Relaxed structures: TiSnS4

Biaxial strain was applied to TiSnS4 in the (0001) plane. Positive strain is tensile. The atoms and the rest of the lattice relaxed, so that the only stress is the imposed one.

TiSnS4 (P3m1), -2% biaxial strain in the (0001) plane, relaxed in PBE+D3(BJ) (VASP):
{"group": "P3m1", "cell": {"a": 3.459, "c": 11.607}, "sites": [["S", "1a", 0, 0, 0.7563], ["S", "1b", "1/3", "2/3", 0.0074], ["S", "1b", "1/3", "2/3", 0.4893], ["S", "1c", "2/3", "1/3", 0.2466], ["Sn", "1c", "2/3", "1/3", 0.6229], ["Ti", "1a", 0, 0, 0.1274]]}

TiSnS4 (P3m1), -1% biaxial strain in the (0001) plane, relaxed in PBE+D3(BJ) (VASP):
{"group": "P3m1", "cell": {"a": 3.494, "c": 11.544}, "sites": [["S", "1a", 0, 0, 0.756], ["S", "1b", "1/3", "2/3", 0.0081], ["S", "1b", "1/3", "2/3", 0.4896], ["S", "1c", "2/3", "1/3", 0.246], ["Sn", "1c", "2/3", "1/3", 0.623], ["Ti", "1a", 0, 0, 0.1274]]}

TiSnS4 (P3m1), +1% biaxial strain in the (0001) plane, relaxed in PBE+D3(BJ) (VASP):
{"group": "P3m1", "cell": {"a": 3.565, "c": 11.411}, "sites": [["S", "1a", 0, 0, 0.7554], ["S", "1b", "1/3", "2/3", 0.0094], ["S", "1b", "1/3", "2/3", 0.4902], ["S", "1c", "2/3", "1/3", 0.2447], ["Sn", "1c", "2/3", "1/3", 0.623], ["Ti", "1a", 0, 0, 0.1274]]}

TiSnS4 (P3m1), +2% biaxial strain in the (0001) plane, relaxed in PBE+D3(BJ) (VASP):
{"group": "P3m1", "cell": {"a": 3.6, "c": 11.338}, "sites": [["S", "1a", 0, 0, 0.7552], ["S", "1b", "1/3", "2/3", 0.01], ["S", "1b", "1/3", "2/3", 0.4904], ["S", "1c", "2/3", "1/3", 0.244], ["Sn", "1c", "2/3", "1/3", 0.623], ["Ti", "1a", 0, 0, 0.1274]]}

TiSnS4 (P3m1), +2% biaxial strain in the (0001) plane, other dimensions held, relaxed in PBE+D3(BJ) (VASP):
{"group": "P3m1", "cell": {"a": 3.6, "c": 11.48}, "sites": [["S", "1a", 0, 0, 0.7538], ["S", "1b", "1/3", "2/3", 0.0112], ["S", "1b", "1/3", "2/3", 0.4919], ["S", "1c", "2/3", "1/3", 0.2427], ["Sn", "1c", "2/3", "1/3", 0.623], ["Ti", "1a", 0, 0, 0.1273]]}
